Relaxed structures from a DFT study of Na on B's site in BN (P63/mmc)

They can include metastable forms and reference structures, such as a clean host or a free molecule. Learned potentials proposed many of the starting structures, and made any amorphous part.

A periodic cell (B47N48Na, charge -2), relaxed in r2SCAN+rVV10:
96
Lattice="3.7508 -6.4965 6.5286 -7.5016 0 6.5286 -5.001 -8.662 0" pbc="T T T"
Na -4.565 -6.967 0.743
N -6.304 -7.968 1.543
B -1.283 -5.066 1.736
N -3.758 -3.606 1.683
N -1.262 -3.618 1.682
B -2.513 -2.886 1.668
B -0.01 -2.872 1.691
N -2.519 -1.461 1.664
B -1.269 -0.678 1.684
N 0.007 -1.435 1.81
B -3.714 -9.405 2.013
N -2.528 -5.792 1.981
B -2.455 -7.275 2.121
B -3.781 -4.99 2.129
N -3.547 -8.084 2.559
N -5.028 -5.532 2.568
B -3.77 -7.959 4.204
B -5.026 -5.781 4.207
N -5.022 -7.231 4.57
N -3.76 -9.409 4.725
N -2.495 -7.212 4.703
N -3.742 -5.051 4.712
N -6.277 -5.047 4.732
B -2.525 -10.098 4.821
N -1.258 -9.384 4.817
B -6.217 -7.923 4.761
B -1.277 -7.927 4.832
B -7.495 -5.772 4.848
B -2.518 -5.785 4.821
B -6.257 -3.63 4.831
B -3.747 -3.635 4.841
N -5.003 -2.893 4.825
B -3.758 -12.275 4.93
N -2.503 -11.556 4.889
B -7.489 -10.106 4.913
B -4.997 -10.105 4.86
N -8.752 -9.387 4.899
N -6.251 -9.388 4.877
B -8.736 -7.94 4.891
N -7.506 -7.217 4.866
N -0.004 -7.219 4.931
N 1.25 -5.058 4.922
N -2.499 -2.891 4.949
B -4.993 -1.457 4.866
N -5 -11.559 4.967
B -0.009 -5.776 4.954
N -1.251 -5.057 4.976
B -1.252 -3.616 4.972
N -6.261 -7.948 8.028
N -3.766 -7.943 8.01
B -5.013 -7.224 7.998
B -2.515 -7.226 8.037
N -5.025 -5.78 8.035
B -3.771 -5.064 8.034
N -6.254 -12.279 8.136
B -7.502 -11.563 8.077
N -7.502 -10.118 8.077
N -5.007 -10.114 8.108
B -8.751 -9.398 8.149
B -6.253 -9.393 8.059
B -3.759 -9.387 8.059
B -1.262 -9.382 8.148
N -1.265 -7.942 8.078
B -7.509 -7.226 8.098
N -7.525 -5.781 8.144
N -2.524 -5.782 8.071
B -6.275 -5.056 8.089
B -1.265 -5.066 8.141
N -6.264 -3.615 8.142
N -3.758 -3.621 8.054
B -5.009 -2.898 8.096
B -3.725 -13.751 8.222
B -4.985 -11.563 8.193
N -9.997 -10.127 8.168
N -2.515 -10.099 8.15
N -8.744 -7.951 8.195
B -0.007 -7.219 8.152
N -0.033 -5.778 8.207
N -3.742 -12.268 8.353
B -2.5 -11.507 8.544
B -7.494 -14.448 11.359
N -8.751 -13.718 11.39
N -6.256 -13.715 11.421
B -8.762 -12.264 11.371
B -6.252 -12.268 11.432
N -7.51 -11.55 11.415
B -7.516 -10.096 11.413
N -6.26 -9.383 11.447
N -3.759 -9.382 11.447
B -3.755 -7.946 11.419
N -5.004 -7.222 11.421
N -2.5 -7.222 11.381
B -5.013 -5.783 11.428
N -5.013 -11.547 11.463
B -5.008 -10.106 11.457
B -6.262 -7.938 11.452

A periodic cell (B47N48Na, atomic moments summing to 1.6 μB), relaxed in r2SCAN+rVV10:
96
Lattice="3.7508 -6.4965 6.5286 -7.5016 0 6.5286 -5.001 -8.662 0" pbc="T T T"
N -3.666 -7.989 1.369
B -3.744 -5.053 1.427
B -1.248 -0.73 1.402
B -2.497 -7.211 1.451
N -2.488 -5.768 1.478
N -3.752 -3.599 1.531
B -2.499 -2.888 1.545
N 0 -1.458 1.46
N -2.511 -1.449 1.516
B -1.246 -5.051 1.574
N -1.249 -3.61 1.572
B 0 -2.892 1.563
Na -5.051 -7.223 2.943
N -2.502 -11.546 4.849
N 1.249 -5.051 4.831
B -3.75 -12.271 4.86
N -5.002 -11.546 4.905
B -2.498 -10.108 4.921
N -8.75 -9.383 4.916
N -1.25 -9.383 4.896
B -8.755 -7.94 4.931
B -1.247 -7.942 4.933
N -0.001 -7.218 4.87
B 0.001 -5.774 4.872
N -1.252 -5.053 4.918
B -6.251 -3.606 4.938
B -1.251 -3.608 4.916
N -5 -2.888 4.921
N -2.501 -2.886 4.928
B -5.003 -1.442 4.882
B -7.506 -10.106 4.957
B -5.001 -10.11 5.005
N -6.252 -9.383 5.047
N -3.75 -9.383 5.029
N -7.5 -7.219 5.036
N -2.499 -7.219 5.043
B -7.505 -5.772 5.002
B -2.496 -5.772 5.018
N -6.249 -5.053 5.042
B -3.752 -3.606 4.963
N -3.751 -5.052 5.056
B -6.264 -7.947 5.165
B -3.737 -7.948 5.156
N -5 -7.219 5.224
B -5 -5.76 5.167
N -2.595 -14.488 7.828
B -3.761 -13.708 7.94
N -1.254 -12.168 7.869
N -3.767 -12.264 8.003
B -2.512 -11.547 7.964
B -11.257 -9.39 7.967
B -5.008 -11.548 8.121
N -9.997 -10.116 8.089
N -2.508 -10.094 8.094
B -8.754 -9.384 8.13
B -1.253 -9.382 8.102
N -8.742 -7.942 8.106
B -0.005 -7.218 8.085
N -0.016 -5.776 8.065
B -1.256 -5.051 8.147
N -6.257 -12.27 8.159
B -7.504 -11.548 8.188
N -7.505 -10.106 8.187
N -5.007 -10.105 8.182
B -6.255 -9.385 8.207
B -3.756 -9.383 8.174
N -6.252 -7.942 8.222
N -3.754 -7.939 8.221
N -1.256 -7.938 8.154
B -7.501 -7.217 8.178
B -5.003 -7.218 8.237
B -2.502 -7.217 8.199
N -7.5 -5.775 8.174
N -5.003 -5.775 8.227
N -2.505 -5.775 8.201
B -6.253 -5.052 8.2
B -3.752 -5.052 8.22
N -6.251 -3.612 8.159
N -3.751 -3.611 8.195
B -5.001 -2.891 8.155
N -8.751 -13.714 11.328
N -5 -7.219 11.348
B -7.504 -14.435 11.367
N -6.248 -13.715 11.384
B -8.751 -12.274 11.364
B -6.251 -12.272 11.386
N -4.996 -11.551 11.421
N -7.499 -11.549 11.359
B -7.5 -10.107 11.38
B -4.999 -10.106 11.392
N -6.249 -9.384 11.37
N -3.748 -9.386 11.395
B -6.25 -7.94 11.369
B -3.75 -7.939 11.365
N -2.499 -7.219 11.366
B -4.998 -5.773 11.358

A periodic cell (B47N48Na, charge +2), relaxed in r2SCAN+rVV10:
96
Lattice="3.7508 -6.4965 6.5286 -7.5016 0 6.5286 -5.001 -8.662 0" pbc="T T T"
B -1.236 -5.055 1.718
N -1.245 -3.615 1.715
B -2.486 -2.896 1.742
B 0.007 -2.904 1.717
N -6.361 -8.011 1.826
N -3.645 -8.008 1.844
B -2.488 -7.203 1.84
N -2.481 -5.767 1.828
N -5.001 -5.64 1.812
N -3.751 -3.593 1.775
N -2.513 -1.451 1.777
N 0.003 -1.472 1.847
B -3.757 -9.41 1.862
B -3.724 -5.053 1.861
B -1.234 -0.748 1.873
N -2.499 -11.55 4.733
N 1.252 -5.053 4.722
B -3.754 -12.27 4.78
B 0 -5.776 4.844
B -4.999 -1.444 4.842
N -4.997 -11.552 4.906
B -7.502 -10.106 4.948
B -5 -10.107 4.946
B -2.501 -10.105 4.855
N -8.753 -9.383 4.891
N -3.748 -9.387 4.938
N -1.25 -9.385 4.869
B -8.751 -7.942 4.859
B -1.249 -7.94 4.907
N -7.506 -7.219 4.936
N 0.002 -7.218 4.861
B -7.505 -5.775 4.929
N -1.246 -5.054 4.926
B -6.254 -3.608 4.913
B -1.248 -3.61 4.935
N -5.002 -2.885 4.912
N -6.251 -9.385 4.968
B -6.252 -7.94 4.968
B -3.753 -7.942 4.963
N -5.002 -7.22 4.99
N -2.499 -7.219 4.952
B -5.002 -5.778 4.97
B -2.5 -5.775 4.956
N -6.254 -5.052 4.954
N -3.75 -5.053 4.964
B -3.75 -3.61 4.951
N -2.499 -2.888 4.957
Na -1.233 -13.725 6.75
N -6.257 -12.266 8.141
B -7.506 -11.546 8.105
N -7.501 -10.106 8.132
B -6.255 -9.379 8.13
N -6.252 -7.939 8.118
N -3.752 -7.941 8.093
B -5 -7.219 8.078
B -2.507 -7.214 8.11
N -4.999 -5.776 8.061
N -2.498 -5.772 8.083
B -6.246 -5.057 8.11
B -3.749 -5.052 8.054
B -1.252 -5.044 8.143
N -6.249 -3.616 8.143
N -3.753 -3.608 8.068
B -5.004 -2.895 8.13
B -5.013 -11.54 8.215
N -9.991 -10.116 8.249
N -5.007 -10.102 8.157
B -8.747 -9.386 8.2
B -3.761 -9.381 8.162
B -1.251 -9.375 8.247
N -8.741 -7.947 8.245
N -1.256 -7.935 8.173
B -7.497 -7.214 8.171
B -0.004 -7.219 8.232
N -7.496 -5.775 8.167
N -0.012 -5.779 8.238
N -2.504 -10.087 8.276
B -3.764 -13.694 8.367
N -3.772 -12.258 8.355
B -2.526 -11.543 8.384
N -8.751 -13.714 11.012
B -7.489 -14.444 11.104
B -8.753 -12.257 11.113
B -5.013 -5.781 11.102
N -7.503 -11.549 11.244
N -5 -7.217 11.225
N -2.499 -7.218 11.234
N -6.252 -13.715 11.253
B -6.248 -12.268 11.294
B -7.502 -10.103 11.349
B -6.253 -7.94 11.339
B -3.751 -7.945 11.273
N -5.004 -11.548 11.407
B -5.001 -10.105 11.396
N -6.252 -9.382 11.381
N -3.752 -9.381 11.392

A periodic cell (B47N48Na, charge -1, atomic moments summing to 0.8 μB), relaxed in r2SCAN+rVV10:
96
Lattice="3.7508 -6.4965 6.5286 -7.5016 0 6.5286 -5.001 -8.662 0" pbc="T T T"
B -1.321 -0.735 1.125
N -0.024 -1.407 1.342
N -3.658 -7.93 1.471
N -4.962 -5.711 1.538
B 0.004 -2.846 1.538
B -2.477 -7.196 1.567
N -2.462 -5.749 1.616
B -3.733 -5.053 1.598
B -1.228 -5.031 1.642
N -1.235 -3.584 1.61
B -2.496 -2.879 1.628
N -2.514 -1.445 1.55
N -3.739 -3.596 1.66
Na -5.47 -7.547 2.722
B -3.744 -12.28 4.922
N -5 -11.539 4.852
N -2.494 -11.545 4.938
B -7.505 -10.102 4.908
B -4.993 -10.107 4.923
B -2.488 -10.112 4.917
N -8.748 -9.379 4.906
N -3.745 -9.379 4.948
N -1.242 -9.38 4.893
B -8.758 -7.935 4.919
B -1.234 -7.936 4.921
N 0.009 -7.214 4.931
B -7.5 -5.767 4.93
B -2.491 -5.768 4.924
B 0.019 -5.761 4.923
N -6.245 -5.051 4.938
N -3.745 -5.047 4.947
N -1.249 -5.045 4.865
B -6.249 -3.602 4.877
B -3.75 -3.602 4.895
B -1.246 -3.603 4.86
N -4.997 -2.882 4.883
N -2.499 -2.88 4.874
B -5.008 -1.434 4.9
N -6.247 -9.376 4.96
B -3.731 -7.941 5.01
N -7.495 -7.216 4.971
N -2.493 -7.213 4.966
B -4.993 -5.76 5
N 1.242 -5.037 5.009
B -6.256 -7.94 5.072
N -4.995 -7.215 5.052
B 2.497 -5.774 5.514
N -2.72 -14.556 7.149
B -3.808 -13.767 7.66
N -3.748 -12.31 7.876
B -11.259 -9.332 7.942
B -2.474 -11.589 7.978
N -6.246 -12.273 8.141
B -4.982 -11.571 8.064
N -9.996 -10.086 8.07
N -4.99 -10.121 8.147
N -2.498 -10.118 8.109
B -8.743 -9.368 8.136
B -0.016 -7.228 8.12
N -0.023 -5.784 8.082
B -4.996 -2.862 8.144
B -7.494 -11.544 8.177
N -7.491 -10.102 8.169
B -6.237 -9.387 8.189
B -3.74 -9.395 8.162
B -1.248 -9.394 8.177
N -8.715 -7.927 8.152
N -6.231 -7.939 8.213
N -3.748 -7.945 8.228
N -1.261 -7.945 8.22
B -7.477 -7.205 8.202
B -4.989 -7.208 8.246
B -2.504 -7.218 8.243
N -7.479 -5.759 8.201
N -4.995 -5.762 8.237
B -1.255 -5.054 8.182
B -6.24 -5.028 8.216
B -3.748 -5.041 8.248
N -6.247 -3.58 8.154
N -3.747 -3.597 8.2
N -2.504 -5.771 8.256
N -6.245 -13.71 11.423
B -6.249 -12.27 11.407
N -7.494 -11.549 11.396
N -4.992 -11.549 11.39
B -7.493 -10.109 11.383
B -4.995 -10.102 11.365
N -6.245 -9.385 11.354
N -3.743 -9.386 11.363
B -6.228 -7.933 11.439
B -3.758 -7.932 11.446
B -7.516 -14.421 11.519
B -8.743 -12.291 11.508
N -4.992 -7.232 11.539
N -2.497 -7.214 11.467
N -8.739 -13.707 11.623

A periodic cell (B47N48Na, charge +1, atomic moments summing to 2.3 μB), relaxed in r2SCAN+rVV10:
96
Lattice="3.7508 -6.4965 6.5286 -7.5016 0 6.5286 -5.001 -8.662 0" pbc="T T T"
N -3.651 -8.001 1.36
B -3.737 -5.05 1.424
B -1.255 -0.733 1.389
N -2.49 -5.769 1.472
N -3.753 -3.599 1.526
B -2.501 -2.888 1.542
N -2.513 -1.45 1.509
N -0.005 -1.453 1.451
B -1.25 -5.052 1.575
N -1.25 -3.608 1.571
B 0.002 -2.891 1.562
Na -5.039 -7.233 2.966
N -2.502 -11.546 4.846
N 1.247 -5.05 4.825
B -3.752 -12.27 4.853
N -5.003 -11.546 4.903
B -2.499 -10.107 4.916
N -8.751 -9.383 4.917
N -1.25 -9.383 4.892
B -8.754 -7.941 4.931
B -1.247 -7.941 4.929
N -0.001 -7.218 4.865
B 0.001 -5.774 4.867
N -1.251 -5.052 4.917
B -6.25 -3.607 4.937
B -1.252 -3.608 4.915
N -5 -2.888 4.918
N -2.502 -2.886 4.929
B -5.003 -1.443 4.88
B -7.505 -10.106 4.959
B -5.001 -10.109 5.004
N -3.751 -9.382 5.03
N -7.499 -7.219 5.042
N -2.499 -7.218 5.047
B -7.504 -5.772 5.003
B -2.495 -5.772 5.018
N -6.249 -5.053 5.047
B -3.751 -3.607 4.963
N -6.251 -9.382 5.053
N -3.75 -5.053 5.061
B -6.263 -7.947 5.174
B -3.737 -7.948 5.163
N -4.999 -7.218 5.248
B -5 -5.76 5.175
N -2.595 -14.485 7.822
B -3.77 -13.706 7.928
N -1.253 -12.163 7.863
N -3.764 -12.265 7.997
B -2.515 -11.54 7.963
B -11.251 -9.403 7.96
B -9.989 -7.209 7.975
B -5.008 -11.547 8.12
N -9.993 -10.118 8.087
N -2.511 -10.092 8.092
B -8.749 -9.389 8.13
B -1.255 -9.381 8.1
N -8.74 -7.945 8.107
B -0.004 -7.217 8.082
N -0.019 -5.775 8.06
B -1.261 -5.049 8.147
N -6.256 -12.27 8.159
B -7.506 -11.551 8.189
N -7.5 -10.109 8.19
N -5.004 -10.106 8.184
B -6.253 -9.383 8.212
B -3.758 -9.378 8.176
N -6.253 -7.941 8.231
N -3.755 -7.936 8.228
N -1.254 -7.938 8.153
B -7.499 -7.216 8.185
B -5.005 -7.216 8.247
B -2.504 -7.216 8.203
N -7.503 -5.773 8.18
N -5.004 -5.774 8.24
N -2.507 -5.776 8.206
B -6.254 -5.052 8.209
B -3.753 -5.052 8.227
N -6.254 -3.612 8.162
N -3.754 -3.611 8.201
B -5.003 -2.893 8.156
N -8.751 -13.715 11.334
N -5 -7.219 11.343
B -7.502 -14.436 11.365
N -6.247 -13.714 11.385
B -8.752 -12.272 11.36
B -6.25 -12.271 11.385
N -4.997 -11.55 11.421
N -7.499 -11.549 11.359
B -7.5 -10.107 11.376
B -5 -10.106 11.389
N -6.25 -9.384 11.367
N -3.748 -9.387 11.392
B -6.25 -7.94 11.363
B -3.751 -7.942 11.358
N -2.5 -7.219 11.362
B -5.003 -5.773 11.35

A periodic cell (B47N48Na, charge +1, atomic moments summing to 2.3 μB), relaxed in r2SCAN+rVV10:
96
Lattice="3.7508 -6.4965 6.5286 -7.5016 0 6.5286 -5.001 -8.662 0" pbc="T T T"
B -1.244 -5.041 1.721
N -1.25 -3.596 1.688
B -2.498 -2.872 1.712
B 0.005 -2.879 1.671
N -2.505 -1.432 1.696
N -6.321 -7.958 1.756
N -3.749 -3.586 1.765
N -0.001 -1.439 1.755
B -1.245 -0.71 1.767
B -3.744 -9.398 1.871
B -2.475 -7.199 1.929
N -2.489 -5.757 1.855
N -5.014 -5.648 1.944
B -3.74 -5.035 1.891
N -3.62 -8.011 2.1
B -3.778 -12.252 4.814
N -2.526 -11.529 4.776
B -8.772 -7.922 4.846
N 1.227 -5.035 4.769
B -5.02 -1.425 4.838
N -5.022 -11.532 4.915
B -7.524 -10.088 4.929
B -2.529 -10.083 4.892
N -8.775 -9.363 4.874
N -1.275 -9.366 4.901
B -6.275 -7.92 4.948
B -1.273 -7.921 4.936
N -7.528 -7.199 4.915
N -0.021 -7.199 4.892
B -7.527 -5.756 4.912
B -0.024 -5.757 4.875
N -6.278 -5.031 4.946
N -1.27 -5.034 4.942
B -6.276 -3.589 4.908
B -3.774 -3.591 4.948
B -1.272 -3.59 4.938
N -5.025 -2.866 4.907
N -2.523 -2.869 4.948
B -5.025 -10.087 4.954
N -6.275 -9.364 4.955
N -3.775 -9.368 4.973
B -3.775 -7.922 4.97
N -5.024 -7.198 4.983
N -2.521 -7.199 4.981
B -5.025 -5.755 4.959
B -2.523 -5.756 4.973
N -3.772 -5.033 4.973
Na -0.967 -13.683 6.834
N -6.254 -12.252 8.123
B -7.505 -11.534 8.106
N -7.497 -10.094 8.136
B -6.253 -9.364 8.137
N -6.249 -7.923 8.127
N -3.75 -7.921 8.118
B -5 -7.203 8.101
B -2.502 -7.201 8.115
N -5.002 -5.76 8.084
N -2.502 -5.76 8.09
B -6.252 -5.039 8.122
B -3.751 -5.039 8.074
B -1.256 -5.032 8.12
N -6.251 -3.599 8.139
N -3.752 -3.598 8.087
B -5.001 -2.879 8.135
B -5.007 -11.526 8.184
N -9.988 -10.104 8.22
N -5.005 -10.085 8.158
N -2.506 -10.073 8.244
B -8.743 -9.375 8.214
B -3.757 -9.361 8.166
B -1.249 -9.365 8.231
N -1.248 -7.922 8.16
B -7.495 -7.203 8.19
B 0.003 -7.199 8.185
N -7.499 -5.762 8.179
N -0.012 -5.756 8.174
B -3.759 -13.689 8.273
N -3.768 -12.249 8.281
N -8.734 -7.933 8.288
B -2.524 -11.522 8.351
B -7.514 -14.426 11.124
N -8.776 -13.694 11.088
B -8.783 -12.237 11.17
N -2.523 -7.199 11.248
B -5.037 -5.759 11.18
N -6.278 -13.695 11.265
B -6.271 -12.247 11.303
N -7.529 -11.532 11.281
B -3.776 -7.925 11.293
N -5.025 -7.198 11.269
N -5.027 -11.528 11.397
B -7.528 -10.084 11.373
B -5.026 -10.084 11.396
N -6.278 -9.365 11.394
N -3.776 -9.362 11.389
B -6.277 -7.921 11.368

A periodic cell (B47N48Na, atomic moments summing to 1.6 μB), relaxed in r2SCAN+rVV10:
96
Lattice="3.7508 -6.4965 6.5286 -7.5016 0 6.5286 -5.001 -8.662 0" pbc="T T T"
B -3.73 -5.028 1.379
B -3.745 -9.378 1.546
B -2.488 -7.195 1.523
N -2.483 -5.751 1.481
N -3.738 -3.578 1.51
N 0.011 -1.443 1.529
B -1.231 -0.71 1.483
N -3.66 -7.974 1.56
B -1.239 -5.035 1.586
N -1.24 -3.594 1.585
B -2.487 -2.867 1.559
B 0.011 -2.877 1.599
N -2.496 -1.429 1.558
Na -5.086 -6.958 2.992
N -2.511 -11.537 4.838
N 1.242 -5.042 4.85
B -3.758 -12.262 4.865
N -5.011 -11.539 4.914
B -2.506 -10.099 4.915
N -8.76 -9.376 4.937
N -1.257 -9.374 4.893
B -8.764 -7.933 4.946
B -1.255 -7.934 4.941
N -0.008 -7.211 4.89
B -0.004 -5.767 4.893
N -1.258 -5.046 4.942
B -1.258 -3.602 4.935
B -5.011 -1.436 4.912
B -7.515 -10.1 4.976
B -5.011 -10.102 5.005
N -3.759 -9.377 5.029
N -7.508 -7.212 5.048
B -7.514 -5.766 5.02
B -2.502 -5.766 5.037
B -6.259 -3.599 4.972
B -3.758 -3.599 4.996
N -5.008 -2.882 4.957
N -2.509 -2.881 4.953
N -6.262 -9.377 5.059
N -2.508 -7.21 5.054
N -6.256 -5.048 5.076
N -3.761 -5.048 5.092
B -6.271 -7.943 5.171
B -3.745 -7.944 5.155
B -5.009 -5.757 5.217
N -5.007 -7.216 5.259
N -1.243 -12.123 7.728
N -2.574 -14.467 7.939
B -2.502 -11.516 7.913
B -3.744 -13.689 7.985
N -3.749 -12.243 8.008
B -4.992 -11.527 8.13
N -2.497 -10.069 8.069
B -1.239 -9.36 8.087
N -8.732 -7.928 8.142
B 0.01 -7.198 8.116
N -0.001 -5.755 8.096
N -6.24 -12.253 8.179
B -7.489 -11.533 8.21
N -9.984 -10.101 8.152
N -7.488 -10.091 8.21
N -4.991 -10.085 8.187
B -8.74 -9.371 8.174
B -6.241 -9.367 8.222
B -3.743 -9.359 8.172
N -6.241 -7.923 8.241
N -3.741 -7.917 8.235
N -1.241 -7.919 8.162
B -7.492 -7.202 8.201
B -2.487 -7.199 8.212
N -7.491 -5.759 8.193
N -4.993 -5.758 8.246
N -2.492 -5.757 8.218
B -6.244 -5.036 8.223
B -3.74 -5.037 8.239
B -1.242 -5.034 8.168
N -6.239 -3.596 8.191
N -3.737 -3.596 8.218
B -4.987 -2.876 8.195
B -4.991 -7.2 8.255
N -8.759 -13.705 11.338
B -7.513 -14.427 11.384
N -6.257 -13.707 11.404
B -8.76 -12.264 11.365
B -6.259 -12.264 11.393
N -7.505 -11.541 11.35
N -5.004 -11.543 11.436
B -7.507 -10.1 11.38
B -5.007 -10.098 11.413
N -6.256 -9.376 11.384
N -3.755 -9.378 11.425
B -6.257 -7.932 11.392
B -3.758 -7.931 11.398
N -5.007 -7.21 11.377
N -2.507 -7.211 11.399
B -5.005 -5.764 11.375

A periodic cell (B99N100Na, charge -2), relaxed in r2SCAN+rVV10:
200
Lattice="12.5026 0 0 6.2513 10.8276 0 0 0 13.0573" pbc="T T T"
Na 12.95 1.703 0.767
N 11.203 0.694 1.489
N 9.998 7.216 1.502
N 12.499 7.221 1.543
B 11.247 7.938 1.526
N 11.252 9.38 1.533
N 6.245 0.719 1.576
B 4.998 1.44 1.62
B 7.501 1.437 1.644
N 7.501 2.886 1.63
B 6.247 3.604 1.637
N 6.246 5.051 1.64
N 8.749 5.051 1.62
N 11.247 5.065 1.631
B 7.499 5.774 1.63
B 10 5.772 1.568
B 12.498 5.779 1.63
B 14.999 5.776 1.646
N 7.498 7.217 1.627
N 14.998 7.216 1.611
B 8.749 7.939 1.573
B 13.749 7.941 1.587
N 8.76 9.372 1.632
N 13.746 9.38 1.589
B 10.004 10.1 1.622
B 12.501 10.103 1.571
N 3.76 0.719 1.67
N 8.731 0.72 1.685
B 10.038 1.411 1.677
N 4.987 2.885 1.652
B 8.773 3.598 1.687
N 3.743 5.044 1.673
N 13.756 5.064 1.685
B 4.995 5.775 1.657
N 5 7.22 1.657
B 16.248 7.944 1.669
B 6.253 7.965 1.7
N 16.241 9.369 1.697
B 15.004 10.106 1.657
B 17.495 10.154 1.683
N 10.021 2.894 1.809
B 3.723 3.594 1.759
N 6.268 9.398 1.815
N 2.477 2.874 1.992
B 11.262 3.652 2.026
B 7.545 10.094 2.027
B 2.55 1.389 2.14
B 13.73 3.678 2.146
N 1.46 0.583 2.579
N 12.485 3.136 2.58
B 1.237 0.708 4.238
B 12.484 2.881 4.237
N 12.487 1.433 4.592
N 2.513 1.452 4.729
N 11.235 3.617 4.747
N 13.767 3.613 4.729
N 7.501 10.085 4.746
B 3.735 0.738 4.844
B 11.29 0.742 4.778
B 2.49 2.88 4.837
B 11.254 5.035 4.841
B 13.76 5.029 4.848
N 12.508 5.773 4.837
B 8.738 9.392 4.838
N 10.005 10.108 4.831
B 6.255 0.729 4.929
B 8.77 0.731 4.914
N 7.507 1.448 4.945
N 10.005 1.448 4.885
B 10.015 2.893 4.862
N 10.005 5.778 4.941
B 10.006 7.219 4.921
B 12.509 7.211 4.873
B 15.012 7.216 4.936
N 8.758 7.939 4.939
N 11.259 7.942 4.885
N 13.76 7.941 4.902
B 6.264 9.39 4.864
B 11.251 9.39 4.869
B 13.763 9.388 4.903
B 16.272 9.393 4.918
N 12.508 10.109 4.897
N 15.01 10.108 4.924
N 17.51 10.104 4.889
N 5.006 1.447 4.953
B 5.001 2.89 4.975
B 7.508 2.891 4.959
N 3.756 3.611 4.994
N 6.256 3.612 4.978
N 8.751 3.614 4.962
B 3.754 5.049 4.98
B 6.257 5.055 4.971
B 8.758 5.054 4.95
N 5.007 5.775 4.982
N 7.506 5.775 4.964
N 15.01 5.776 4.959
B 5.009 7.22 4.965
B 7.507 7.221 4.952
N 6.257 7.935 4.967
N 16.26 7.94 4.953
N 1.243 0.721 8.085
N 3.743 0.72 8.12
N 8.744 0.721 8.143
N 11.245 0.721 8.09
B 2.491 1.442 8.084
B 4.992 1.442 8.139
B 9.996 1.442 8.103
B 12.495 1.443 8.054
N 2.493 2.886 8.112
N 9.995 2.886 8.118
N 12.495 2.886 8.088
B 3.742 3.607 8.139
B 8.746 3.607 8.142
B 11.247 3.606 8.089
B 13.744 3.606 8.086
N 11.246 5.052 8.12
N 13.745 5.051 8.124
B 9.996 5.773 8.132
B 12.495 5.772 8.117
B 14.995 5.773 8.143
N 9.995 7.217 8.143
N 12.495 7.217 8.14
B 6.244 7.941 8.141
B 8.745 7.94 8.131
B 11.245 7.939 8.132
B 13.745 7.939 8.145
N 6.244 9.383 8.117
N 8.744 9.383 8.116
N 11.245 9.383 8.138
N 16.245 9.383 8.143
B 7.493 10.107 8.086
B 9.993 10.105 8.113
B 12.495 10.104 8.143
B 14.996 10.105 8.139
B 17.496 10.106 8.102
N 6.244 0.72 8.158
B 7.495 1.442 8.151
N 4.994 2.886 8.167
N 7.495 2.886 8.169
B 6.244 3.607 8.17
N 3.743 5.052 8.168
N 6.244 5.052 8.184
N 8.745 5.052 8.16
B 4.993 5.774 8.171
B 7.495 5.774 8.164
N 4.993 7.218 8.171
N 7.495 7.218 8.159
N 14.995 7.218 8.162
B 16.246 7.94 8.153
N 13.745 9.383 8.154
B 1.252 0.717 11.342
B 12.498 2.896 11.343
B 3.752 0.722 11.417
B 6.251 0.724 11.435
B 8.75 0.724 11.436
B 11.242 0.719 11.409
N 2.497 1.445 11.396
N 4.999 1.445 11.431
N 7.499 1.446 11.435
N 9.999 1.446 11.4
N 12.502 1.446 11.371
B 2.502 2.891 11.406
B 5.001 2.889 11.444
B 7.5 2.889 11.442
B 9.998 2.888 11.406
N 3.748 3.61 11.436
N 6.249 3.611 11.445
N 8.75 3.611 11.425
N 11.251 3.611 11.373
N 13.751 3.61 11.397
B 3.75 5.055 11.446
B 6.25 5.055 11.446
B 8.751 5.054 11.424
B 11.25 5.058 11.396
B 13.752 5.059 11.419
N 5 5.776 11.446
N 7.5 5.777 11.429
N 10 5.777 11.402
N 12.502 5.777 11.4
N 15.002 5.776 11.434
B 5 7.22 11.445
B 7.5 7.221 11.424
B 10.002 7.221 11.405
B 12.502 7.222 11.408
B 15.003 7.221 11.437
N 6.25 7.942 11.425
N 8.75 7.942 11.402
N 11.252 7.943 11.392
N 13.753 7.942 11.416
N 16.252 7.941 11.438
B 6.247 9.384 11.405
B 8.752 9.384 11.398
B 11.252 9.386 11.408
B 13.753 9.387 11.428
B 16.252 9.386 11.435
N 7.499 10.107 11.372
N 10 10.108 11.399
N 12.501 10.108 11.415
N 15.002 10.108 11.433
N 17.502 10.106 11.4
